Relaxed structures: C10H6Se2

Hydrostatic pressure was applied to C10H6Se2. The atoms and the lattice relaxed at each pressure.

C10H6Se2 (P-1), relaxed in rVV10 (our DFT code):
{"group": "P-1", "cell": {"a": 5.643, "b": 7.729, "c": 9.943, "alpha": 100.72, "beta": 100.32, "gamma": 90.59}, "sites": [["C", "2i", 0.0997, 0.0065, 0.1387], ["C", "2i", 0.1031, 0.8541, 0.6525], ["C", "2i", 0.1293, 0.92, 0.8971], ["C", "2i", 0.2287, 0.9274, 0.0387], ["C", "2i", 0.2354, 0.8444, 0.7791], ["C", "2i", 0.2531, 0.4793, 0.2231], ["C", "2i", 0.2729, 0.403, 0.965], ["C", "2i", 0.3654, 0.4827, 0.1042], ["C", "2i", 0.3785, 0.5672, 0.347], ["C", "2i", 0.4071, 0.4215, 0.8637], ["H", "2i", 0.0794, 0.4112, 0.2143], ["H", "2i", 0.1002, 0.3288, 0.9393], ["H", "2i", 0.1496, 0.808, 0.5509], ["H", "2i", 0.3273, 0.5797, 0.4484], ["H", "2i", 0.4028, 0.8714, 0.0674], ["H", "2i", 0.4099, 0.7842, 0.7909], ["Se", "2i", 0.1932, 0.0328, 0.3367], ["Se", "2i", 0.3236, 0.3269, 0.6683]]}

C10H6Se2 (P-1), relaxed in r2SCAN+D3(BJ) (our DFT code):
{"group": "P-1", "cell": {"a": 5.655, "b": 7.706, "c": 9.936, "alpha": 100.64, "beta": 100.33, "gamma": 90.71}, "sites": [["C", "2i", 0.0995, 0.0078, 0.1381], ["C", "2i", 0.1007, 0.8547, 0.655], ["C", "2i", 0.1288, 0.9206, 0.8982], ["C", "2i", 0.228, 0.9291, 0.039], ["C", "2i", 0.2338, 0.8457, 0.7806], ["C", "2i", 0.255, 0.4791, 0.2217], ["C", "2i", 0.2732, 0.4045, 0.9648], ["C", "2i", 0.366, 0.4825, 0.1032], ["C", "2i", 0.3818, 0.5656, 0.3446], ["C", "2i", 0.4067, 0.4233, 0.8642], ["H", "2i", 0.082, 0.4123, 0.2132], ["H", "2i", 0.1011, 0.3316, 0.9389], ["H", "2i", 0.1462, 0.8089, 0.5539], ["H", "2i", 0.3315, 0.5785, 0.4456], ["H", "2i", 0.4011, 0.8745, 0.0678], ["H", "2i", 0.4072, 0.7864, 0.792], ["Se", "2i", 0.1912, 0.0353, 0.3335], ["Se", "2i", 0.3243, 0.3316, 0.6714]]}

C10H6Se2 (P-1), relaxed in r2SCAN+rVV10 (our DFT code):
{"group": "P-1", "cell": {"a": 5.651, "b": 7.672, "c": 9.937, "alpha": 100.52, "beta": 100.69, "gamma": 90.73}, "sites": [["C", "2i", 0.0991, 0.8551, 0.655], ["C", "2i", 0.1006, 0.0078, 0.1383], ["C", "2i", 0.1285, 0.9208, 0.8983], ["C", "2i", 0.2289, 0.9293, 0.0394], ["C", "2i", 0.2333, 0.8461, 0.781], ["C", "2i", 0.2548, 0.4789, 0.221], ["C", "2i", 0.2724, 0.4042, 0.9642], ["C", "2i", 0.366, 0.4823, 0.1029], ["C", "2i", 0.3822, 0.5656, 0.3443], ["C", "2i", 0.4061, 0.4233, 0.864], ["H", "2i", 0.0811, 0.4116, 0.212], ["H", "2i", 0.0995, 0.331, 0.9377], ["H", "2i", 0.1442, 0.8095, 0.5539], ["H", "2i", 0.332, 0.5787, 0.4453], ["H", "2i", 0.403, 0.8748, 0.0686], ["H", "2i", 0.4074, 0.7869, 0.7928], ["Se", "2i", 0.1935, 0.035, 0.3339], ["Se", "2i", 0.3231, 0.3312, 0.6711]]}

C10H6Se2 (P-1), at 0.5 GPa, relaxed in HSE06+D3 (VASP):
{"group": "P-1", "cell": {"a": 5.66, "b": 7.762, "c": 9.93, "alpha": 101.69, "beta": 99.87, "gamma": 90.41}, "sites": [["C", "2i", 0.0976, 0.0062, 0.1376], ["C", "2i", 0.1006, 0.8557, 0.6533], ["C", "2i", 0.1279, 0.9203, 0.8967], ["C", "2i", 0.2253, 0.9271, 0.0367], ["C", "2i", 0.2326, 0.845, 0.7775], ["C", "2i", 0.2559, 0.478, 0.2222], ["C", "2i", 0.2761, 0.4036, 0.9644], ["C", "2i", 0.3668, 0.4818, 0.1032], ["C", "2i", 0.381, 0.565, 0.3452], ["C", "2i", 0.409, 0.423, 0.8636], ["H", "2i", 0.0844, 0.4104, 0.2137], ["H", "2i", 0.1057, 0.3299, 0.9381], ["H", "2i", 0.1459, 0.8096, 0.5512], ["H", "2i", 0.3302, 0.5775, 0.4465], ["H", "2i", 0.3967, 0.8706, 0.064], ["H", "2i", 0.4047, 0.7846, 0.7869], ["Se", "2i", 0.1881, 0.0328, 0.3319], ["Se", "2i", 0.3288, 0.3315, 0.6707]]}

C10H6Se2 (P-1), at 0.5 GPa, relaxed in rVV10 (our DFT code):
{"group": "P-1", "cell": {"a": 5.589, "b": 7.593, "c": 9.911, "alpha": 101.39, "beta": 100.07, "gamma": 90.37}, "sites": [["C", "2i", 0.1009, 0.0057, 0.1387], ["C", "2i", 0.1046, 0.8551, 0.6497], ["C", "2i", 0.1309, 0.92, 0.8955], ["C", "2i", 0.2315, 0.9265, 0.0371], ["C", "2i", 0.2385, 0.8446, 0.7759], ["C", "2i", 0.2501, 0.4778, 0.2235], ["C", "2i", 0.2699, 0.403, 0.9639], ["C", "2i", 0.3638, 0.4818, 0.1043], ["C", "2i", 0.3773, 0.565, 0.3487], ["C", "2i", 0.4056, 0.4224, 0.8624], ["H", "2i", 0.074, 0.4099, 0.2139], ["H", "2i", 0.095, 0.3288, 0.9372], ["H", "2i", 0.1519, 0.8095, 0.5472], ["H", "2i", 0.325, 0.5769, 0.4504], ["H", "2i", 0.4075, 0.8697, 0.0645], ["H", "2i", 0.4152, 0.784, 0.7864], ["Se", "2i", 0.1955, 0.0312, 0.3371], ["Se", "2i", 0.3208, 0.3291, 0.6655]]}

C10H6Se2 (P-1), at 0.5 GPa, relaxed in r2SCAN+D3(BJ) (our DFT code):
{"group": "P-1", "cell": {"a": 5.598, "b": 7.553, "c": 9.89, "alpha": 101.18, "beta": 100.23, "gamma": 90.49}, "sites": [["C", "2i", 0.1006, 0.8554, 0.6518], ["C", "2i", 0.1014, 0.0071, 0.1384], ["C", "2i", 0.13, 0.9205, 0.8965], ["C", "2i", 0.2311, 0.9283, 0.0375], ["C", "2i", 0.2361, 0.8457, 0.7773], ["C", "2i", 0.2523, 0.4783, 0.2224], ["C", "2i", 0.27, 0.4044, 0.9637], ["C", "2i", 0.3646, 0.4819, 0.1035], ["C", "2i", 0.3812, 0.5647, 0.3467], ["C", "2i", 0.405, 0.4238, 0.8629], ["H", "2i", 0.077, 0.4113, 0.2134], ["H", "2i", 0.0956, 0.3314, 0.9371], ["H", "2i", 0.1465, 0.8102, 0.5496], ["H", "2i", 0.3302, 0.5772, 0.4482], ["H", "2i", 0.4065, 0.8729, 0.0652], ["H", "2i", 0.4118, 0.786, 0.7874], ["Se", "2i", 0.1951, 0.0337, 0.3345], ["Se", "2i", 0.321, 0.3323, 0.6685]]}

C10H6Se2 (P-1), at 0.5 GPa, relaxed in r2SCAN+rVV10 (our DFT code):
{"group": "P-1", "cell": {"a": 5.593, "b": 7.524, "c": 9.88, "alpha": 101.0, "beta": 100.4, "gamma": 90.53}, "sites": [["C", "2i", 0.0998, 0.8552, 0.6516], ["C", "2i", 0.1022, 0.0074, 0.1386], ["C", "2i", 0.1299, 0.9205, 0.8965], ["C", "2i", 0.2319, 0.9285, 0.0379], ["C", "2i", 0.2359, 0.8458, 0.7775], ["C", "2i", 0.2524, 0.4788, 0.2226], ["C", "2i", 0.2692, 0.4044, 0.9638], ["C", "2i", 0.3647, 0.4822, 0.1037], ["C", "2i", 0.382, 0.5655, 0.347], ["C", "2i", 0.4043, 0.4236, 0.8629], ["H", "2i", 0.0764, 0.4118, 0.2135], ["H", "2i", 0.094, 0.3312, 0.9372], ["H", "2i", 0.1455, 0.8101, 0.5494], ["H", "2i", 0.3312, 0.5785, 0.4487], ["H", "2i", 0.4081, 0.8732, 0.0659], ["H", "2i", 0.4123, 0.7861, 0.788], ["Se", "2i", 0.1967, 0.0341, 0.335], ["Se", "2i", 0.3194, 0.3316, 0.6684]]}

C10H6Se2 (P-1), at 1 GPa, relaxed in HSE06+D3 (VASP):
{"group": "P-1", "cell": {"a": 5.608, "b": 7.616, "c": 9.852, "alpha": 101.45, "beta": 99.99, "gamma": 90.42}, "sites": [["C", "2i", 0.0996, 0.8543, 0.6509], ["C", "2i", 0.0999, 0.0069, 0.1386], ["C", "2i", 0.1289, 0.9197, 0.896], ["C", "2i", 0.2286, 0.9271, 0.0371], ["C", "2i", 0.2342, 0.8439, 0.7759], ["C", "2i", 0.2537, 0.4791, 0.2239], ["C", "2i", 0.2729, 0.4034, 0.9643], ["C", "2i", 0.3656, 0.4822, 0.104], ["C", "2i", 0.3812, 0.5669, 0.3476], ["C", "2i", 0.407, 0.4224, 0.8627], ["H", "2i", 0.08, 0.4115, 0.2156], ["H", "2i", 0.1002, 0.3293, 0.938], ["H", "2i", 0.1449, 0.8081, 0.5481], ["H", "2i", 0.3303, 0.5798, 0.4497], ["H", "2i", 0.4024, 0.8706, 0.0645], ["H", "2i", 0.4087, 0.7834, 0.7854], ["Se", "2i", 0.1927, 0.0339, 0.3343], ["Se", "2i", 0.3248, 0.3298, 0.6687]]}

C10H6Se2 (P-1), at 1 GPa, relaxed in rVV10 (our DFT code):
{"group": "P-1", "cell": {"a": 5.551, "b": 7.485, "c": 9.857, "alpha": 101.09, "beta": 100.17, "gamma": 90.37}, "sites": [["C", "2i", 0.103, 0.0062, 0.1394], ["C", "2i", 0.1032, 0.8543, 0.6481], ["C", "2i", 0.1314, 0.9198, 0.8951], ["C", "2i", 0.2341, 0.9267, 0.0373], ["C", "2i", 0.2394, 0.8443, 0.775], ["C", "2i", 0.2487, 0.4787, 0.2247], ["C", "2i", 0.2675, 0.4029, 0.964], ["C", "2i", 0.3631, 0.4822, 0.1049], ["C", "2i", 0.3776, 0.5663, 0.3502], ["C", "2i", 0.404, 0.4221, 0.862], ["H", "2i", 0.0708, 0.4108, 0.2154], ["H", "2i", 0.0909, 0.3286, 0.9375], ["H", "2i", 0.1504, 0.8087, 0.5452], ["H", "2i", 0.3253, 0.5785, 0.4525], ["H", "2i", 0.4121, 0.87, 0.0648], ["H", "2i", 0.4179, 0.7837, 0.7854], ["Se", "2i", 0.1998, 0.032, 0.3386], ["Se", "2i", 0.3175, 0.3283, 0.6644]]}

C10H6Se2 (P-1), at 1 GPa, relaxed in r2SCAN+D3(BJ) (our DFT code):
{"group": "P-1", "cell": {"a": 5.554, "b": 7.44, "c": 9.829, "alpha": 100.97, "beta": 100.34, "gamma": 90.48}, "sites": [["C", "2i", 0.0999, 0.8545, 0.6499], ["C", "2i", 0.1033, 0.0075, 0.1392], ["C", "2i", 0.1308, 0.9201, 0.8959], ["C", "2i", 0.2338, 0.9283, 0.0378], ["C", "2i", 0.2375, 0.8451, 0.7762], ["C", "2i", 0.251, 0.4793, 0.2239], ["C", "2i", 0.2674, 0.4043, 0.9638], ["C", "2i", 0.3638, 0.4823, 0.1042], ["C", "2i", 0.3819, 0.5663, 0.3487], ["C", "2i", 0.4031, 0.4234, 0.8622], ["H", "2i", 0.0737, 0.4125, 0.2151], ["H", "2i", 0.0911, 0.3311, 0.9373], ["H", "2i", 0.1459, 0.8094, 0.5473], ["H", "2i", 0.331, 0.5794, 0.4508], ["H", "2i", 0.4112, 0.8728, 0.0656], ["H", "2i", 0.4151, 0.7853, 0.7863], ["Se", "2i", 0.1991, 0.0346, 0.3363], ["Se", "2i", 0.317, 0.3313, 0.6669]]}

C10H6Se2 (P-1), at 1 GPa, relaxed in r2SCAN+rVV10 (our DFT code):
{"group": "P-1", "cell": {"a": 5.551, "b": 7.414, "c": 9.823, "alpha": 100.81, "beta": 100.46, "gamma": 90.52}, "sites": [["C", "2i", 0.0992, 0.8544, 0.6498], ["C", "2i", 0.104, 0.0078, 0.1394], ["C", "2i", 0.1307, 0.9202, 0.896], ["C", "2i", 0.2345, 0.9285, 0.038], ["C", "2i", 0.2373, 0.8452, 0.7763], ["C", "2i", 0.2511, 0.4798, 0.2241], ["C", "2i", 0.2668, 0.4043, 0.964], ["C", "2i", 0.364, 0.4825, 0.1044], ["C", "2i", 0.3826, 0.5671, 0.3489], ["C", "2i", 0.4025, 0.4233, 0.8623], ["H", "2i", 0.0733, 0.4129, 0.2153], ["H", "2i", 0.0898, 0.331, 0.9375], ["H", "2i", 0.1451, 0.8094, 0.547], ["H", "2i", 0.3318, 0.5805, 0.4512], ["H", "2i", 0.4126, 0.8732, 0.066], ["H", "2i", 0.4156, 0.7855, 0.7868], ["Se", "2i", 0.2003, 0.0349, 0.3367], ["Se", "2i", 0.3157, 0.3307, 0.6669]]}

C10H6Se2 (P-1), at 1.5 GPa, relaxed in HSE06+D3 (VASP):
{"group": "P-1", "cell": {"a": 5.568, "b": 7.504, "c": 9.784, "alpha": 101.03, "beta": 100.12, "gamma": 90.52}, "sites": [["C", "2i", 0.0978, 0.8523, 0.6491], ["C", "2i", 0.102, 0.0078, 0.1395], ["C", "2i", 0.1292, 0.919, 0.8956], ["C", "2i", 0.231, 0.9273, 0.0376], ["C", "2i", 0.2346, 0.8425, 0.775], ["C", "2i", 0.253, 0.4814, 0.226], ["C", "2i", 0.2703, 0.4032, 0.965], ["C", "2i", 0.3651, 0.4832, 0.105], ["C", "2i", 0.3828, 0.5702, 0.3499], ["C", "2i", 0.405, 0.4213, 0.8624], ["H", "2i", 0.0774, 0.4138, 0.2184], ["H", "2i", 0.0958, 0.3289, 0.9392], ["H", "2i", 0.1429, 0.8059, 0.5458], ["H", "2i", 0.3324, 0.584, 0.4527], ["H", "2i", 0.4067, 0.8708, 0.0654], ["H", "2i", 0.4108, 0.782, 0.7848], ["Se", "2i", 0.1972, 0.0358, 0.3364], ["Se", "2i", 0.3203, 0.3273, 0.6676]]}

C10H6Se2 (P-1), at 1.5 GPa, relaxed in rVV10 (our DFT code):
{"group": "P-1", "cell": {"a": 5.525, "b": 7.391, "c": 9.795, "alpha": 100.42, "beta": 100.37, "gamma": 90.5}, "sites": [["C", "2i", 0.1008, 0.8524, 0.6472], ["C", "2i", 0.1051, 0.0072, 0.1403], ["C", "2i", 0.1315, 0.9193, 0.8951], ["C", "2i", 0.2362, 0.9273, 0.0382], ["C", "2i", 0.2392, 0.8433, 0.7749], ["C", "2i", 0.2486, 0.4812, 0.2266], ["C", "2i", 0.2654, 0.4031, 0.965], ["C", "2i", 0.363, 0.4833, 0.1059], ["C", "2i", 0.3796, 0.5696, 0.352], ["C", "2i", 0.402, 0.4214, 0.8619], ["H", "2i", 0.0693, 0.4138, 0.2181], ["H", "2i", 0.0873, 0.3289, 0.9392], ["H", "2i", 0.1477, 0.8066, 0.544], ["H", "2i", 0.3279, 0.5828, 0.4549], ["H", "2i", 0.4158, 0.8712, 0.0663], ["H", "2i", 0.4192, 0.7832, 0.7859], ["Se", "2i", 0.2043, 0.0342, 0.3406], ["Se", "2i", 0.3129, 0.3265, 0.664]]}

C10H6Se2 (P-1), at 1.5 GPa, relaxed in r2SCAN+D3(BJ) (our DFT code):
{"group": "P-1", "cell": {"a": 5.52, "b": 7.349, "c": 9.763, "alpha": 100.37, "beta": 100.53, "gamma": 90.56}, "sites": [["C", "2i", 0.0985, 0.8529, 0.6487], ["C", "2i", 0.1052, 0.0085, 0.1402], ["C", "2i", 0.1313, 0.9196, 0.8959], ["C", "2i", 0.2361, 0.9288, 0.0387], ["C", "2i", 0.2382, 0.8442, 0.776], ["C", "2i", 0.2503, 0.4813, 0.2257], ["C", "2i", 0.2653, 0.4041, 0.9645], ["C", "2i", 0.3634, 0.4831, 0.1052], ["C", "2i", 0.3829, 0.5693, 0.3505], ["C", "2i", 0.4014, 0.4226, 0.862], ["H", "2i", 0.0716, 0.4145, 0.2175], ["H", "2i", 0.0875, 0.3307, 0.9386], ["H", "2i", 0.1444, 0.8076, 0.5457], ["H", "2i", 0.3324, 0.5832, 0.4533], ["H", "2i", 0.4154, 0.8737, 0.0672], ["H", "2i", 0.4175, 0.7847, 0.7867], ["Se", "2i", 0.203, 0.0365, 0.3385], ["Se", "2i", 0.3134, 0.3291, 0.6662]]}

C10H6Se2 (P-1), at 1.5 GPa, relaxed in r2SCAN+rVV10 (our DFT code):
{"group": "P-1", "cell": {"a": 5.517, "b": 7.33, "c": 9.76, "alpha": 100.25, "beta": 100.66, "gamma": 90.56}, "sites": [["C", "2i", 0.098, 0.8529, 0.6487], ["C", "2i", 0.1058, 0.0086, 0.1403], ["C", "2i", 0.1311, 0.9197, 0.8959], ["C", "2i", 0.2368, 0.9289, 0.0389], ["C", "2i", 0.2381, 0.8444, 0.7762], ["C", "2i", 0.2504, 0.4815, 0.2257], ["C", "2i", 0.2648, 0.4041, 0.9645], ["C", "2i", 0.3637, 0.4832, 0.1052], ["C", "2i", 0.3835, 0.5696, 0.3506], ["C", "2i", 0.4009, 0.4226, 0.862], ["H", "2i", 0.0712, 0.4147, 0.2173], ["H", "2i", 0.0865, 0.3305, 0.9385], ["H", "2i", 0.1439, 0.8078, 0.5456], ["H", "2i", 0.333, 0.5838, 0.4535], ["H", "2i", 0.4167, 0.8739, 0.0676], ["H", "2i", 0.4181, 0.7851, 0.7872], ["Se", "2i", 0.2042, 0.0367, 0.3388], ["Se", "2i", 0.3122, 0.3291, 0.6662]]}
